Computed properties of Mn2HgS2Te (I-4m2)

Mn2HgS2Te was modelled from Cd2HgS2Te (I-4m2; itself made from CdS by substitution) by replacing Cd by Mn.

The geometry is from PBEsol (VASP, 500 eV cutoff) under symmetry constraints. Single-point runs followed with LDA (GPAW). Values from the machine-learned potential PET-OMat-S and r2SCAN (GPAW) follow a separate relaxation.

Computing times, on virtual CPUs of a shared Intel Xeon server
Method | k-points | One run
PBEsol (VASP) | 8×8×8 | not given
LDA (GPAW) | 8×8×8 | 16 min on 2 CPUs
r2SCAN (GPAW) | 8×8×8 | 24 min on 8 CPUs
HSE06 (VASP) | 8×8×8 | not given
PET-OMat-S | n/a | under 1 s on 1 CPU
One run is the wall time to compute the 6-atom cell from scratch, at fixed geometry with those k-points, plus any analysis of its bands, orbitals and charges, which differs between methods. HSE06 (VASP) takes its exact exchange from every second k-point along each axis.

The formation energy's elemental references include antiferromagnetic fcc Mn and the S8 molecule. The density of states is a broadened average over interpolated bands, and can be 20% or more from the value at the Fermi level itself. Bulk Mn2HgS2Te was computed with parallel spins. At its relaxed geometry under PBEsol, the lower of two antiparallel starts ends about 220 meV per magnetic atom lower, so the moment, gap and stability given are not the ground state's.

The crystal is tetragonal, I-4m2 (No. 119), with a = 4.123 Å, c = 17.759 Å. Its sites are S 4f (1/2, 0, 0.0859); Mn 4e (0, 0, 0.3471); Te 2c (0, 1/2, 1/4); Hg 2a (0, 0, 0).

At 0 K, PET-OMat-S finds no imaginary vibration in a supercell of 24 atoms.

Formation energy (eV/atom): PBEsol gives −0.135, PET-OMat-S gives −0.237, r2SCAN gives −0.595
Spin moment per atom (μB): PBEsol gives 1.62, r2SCAN gives 1.67, LDA gives 1.57
Volume per atom (Å³): PBEsol gives 25.15, PET-OMat-S gives 26.69, r2SCAN gives 26.58
Bulk modulus (GPa): PET-OMat-S gives 45
Density of states at E_F (states/eV per atom): PBEsol gives 0.39, LDA gives 0.57

It has no band gap in PBEsol, and the states at the Fermi level are mainly Mn d.